Monoclinic In4Bi3SbS12 from first principles

In4Bi3SbS12 was derived from InSbS3 (Pnma) by replacing 75% of the Sb by Bi in an ordered pattern.

How was it computed?
r2SCAN: meta-GGA DFT (our DFT code), gave the structure
HSE06: hybrid DFT (VASP), at the r2SCAN geometry
PBEsol: plane-wave DFT (our DFT code), relaxed for itself

Computing times, on virtual CPUs of a shared AMD EPYC server
Method | k-points | One run
r2SCAN (our DFT code) | 3×6×2 | 1.7 min on 2 CPUs
PBEsol (our DFT code) | 3×6×2 | 83 s on 1 CPU
r2SCAN+D3(BJ)-ATM (our DFT code) | 3×6×2 | 82 s on 1 CPU
HSE06 (VASP) | 1×3×1 | not given
One run is the wall time to compute the 20-atom cell from scratch, at fixed geometry with those k-points, plus any analysis of its bands, orbitals and charges, which differs between methods.

Spin-orbit coupling is left out of the properties listed below, though the crystal holds Bi and Sb. The formation energy's elemental references include the S8 molecule.

Where are the atoms?
The crystal is monoclinic (Pm). Its primitive cell in extended XYZ format, in Å:
20
Lattice="9.4158 0 0.0405 0 3.9097 0 0.0547 0 13.3345" pbc="T T T"
S 4.711 0.977 5.133
S 4.703 2.932 8.193
S 0.097 2.932 11.771
S 9.406 0.977 1.541
S 6.291 0.977 13.101
S 3.218 2.932 0.291
S 7.892 2.932 6.393
S 1.533 0.977 6.935
S 7.587 0.977 9.434
S 1.849 2.932 3.908
S 6.585 2.932 2.795
S 3.049 0.977 10.677
In 6.132 0.977 7.284
In 3.281 2.932 6.077
In 7.967 2.932 0.579
In 1.49 0.977 12.743
Bi 4.938 0.977 2.098
Bi 9.218 2.932 8.681
Bi 0.201 0.977 4.649
Sb 4.556 2.932 11.468

What is known of its stability?
At 0 K, r2SCAN finds a vibration that is very soft or unstable.

What does the calculation predict?
Property | r2SCAN | HSE06 | PBEsol
Band gap (eV) | 1.76 | 2.20 | 1.30
Formation energy (eV/atom) | −0.609 | n/a | −0.496
Volume per atom (Å³) | 24.54 | n/a | 23.50
Bulk modulus (GPa) | n/a | n/a | 39

In r2SCAN the gap is indirect; the valence edge is mainly S p.